Relaxed structures: SrRuO3

Films of SrRuO3 with (100) faces were cut to different thicknesses. Each has the bulk's composition, and bare surfaces. The in-plane lattice was held at the bulk's, and all atoms relaxed.

The (100) surface of SrRuO3 (Pnma), 5.5 Å film, relaxed in PBEsol (Quantum ESPRESSO):
20
Lattice="7.7906 0 0 0 5.5248 0 0 0 18.165" pbc="T T F"
O 0.026 4.29 6.585
O 3.87 4.29 6.585
Sr 5.843 5.474 7.345
Sr 1.948 5.478 7.524
O 1.948 2.801 7.821
Ru 0.014 2.93 7.85
Ru 3.882 2.93 7.85
O 5.843 2.921 7.866
O 3.954 1.018 8.509
O 7.732 1.018 8.509
O 0.059 3.78 9.656
O 3.837 3.78 9.656
O 5.843 0.039 10.344
O 1.948 0.158 10.299
Ru 3.909 0.167 10.315
Ru 7.777 0.167 10.315
Sr 5.843 2.715 10.641
Sr 1.948 2.711 10.82
O 3.921 1.528 11.58
O 7.765 1.528 11.58

The (100) surface of SrRuO3 (Pnma), 8.2 Å film, relaxed in PBEsol (Quantum ESPRESSO):
30
Lattice="7.7906 0 0 0 5.5248 0 0 0 20.9144" pbc="T T F"
O 3.941 4.374 6.686
O 7.744 4.374 6.686
O 1.948 2.579 7.39
Sr 5.843 0.055 7.579
Sr 1.948 5.446 7.689
O 5.843 2.688 7.764
Ru 0.062 2.873 7.754
Ru 3.834 2.873 7.754
O 0.121 1.225 8.942
O 3.774 1.225 8.942
O 0.465 3.97 9.329
O 3.43 3.97 9.329
O 5.843 5.249 9.979
Sr 5.843 2.848 10.268
Ru 0 0 10.457
Ru 3.895 0 10.457
Sr 1.948 2.677 10.647
O 1.948 0.276 10.936
O 4.36 1.555 11.586
O 7.326 1.555 11.586
O 4.017 4.3 11.972
O 7.669 4.3 11.972
Sr 5.843 0.079 13.225
Ru 3.957 2.652 13.161
Ru 7.729 2.652 13.161
O 1.948 2.837 13.15
Sr 1.948 5.47 13.336
O 5.843 2.946 13.525
O 0.046 1.151 14.229
O 3.849 1.151 14.229

The (100) surface of SrRuO3 (Pnma), 11.0 Å film, relaxed in PBEsol (Quantum ESPRESSO):
40
Lattice="7.7906 0 0 0 5.5248 0 0 0 23.6638" pbc="T T F"
O 0.024 4.397 6.685
O 3.871 4.397 6.685
O 1.948 2.531 7.448
Sr 5.843 5.496 7.602
O 5.843 2.825 7.741
Sr 1.948 5.507 7.74
Ru 0.048 2.894 7.759
Ru 3.847 2.894 7.759
O 3.978 1.195 8.848
O 7.708 1.195 8.848
O 0.428 3.914 9.356
O 3.468 3.914 9.356
O 5.843 5.192 10.23
Sr 5.843 2.708 10.368
Ru 0.024 5.506 10.392
Ru 3.871 5.506 10.392
O 1.948 0.359 10.598
Sr 1.948 2.75 10.804
O 4.113 1.561 11.639
O 7.573 1.561 11.639
O 0.218 4.323 12.025
O 3.678 4.323 12.025
Sr 5.843 5.512 12.86
O 5.843 3.122 13.065
Ru 3.919 2.744 13.271
Ru 7.767 2.744 13.271
Sr 1.948 5.47 13.296
O 1.948 2.429 13.434
O 4.323 1.151 14.308
O 7.363 1.151 14.308
O 0.082 3.957 14.816
O 3.813 3.957 14.816
O 1.948 0.062 15.923
Ru 3.944 0.131 15.905
Ru 7.742 0.131 15.905
Sr 5.843 2.745 15.923
Sr 1.948 2.733 16.062
O 5.843 5.293 16.216
O 3.919 1.634 16.979
O 7.767 1.634 16.979
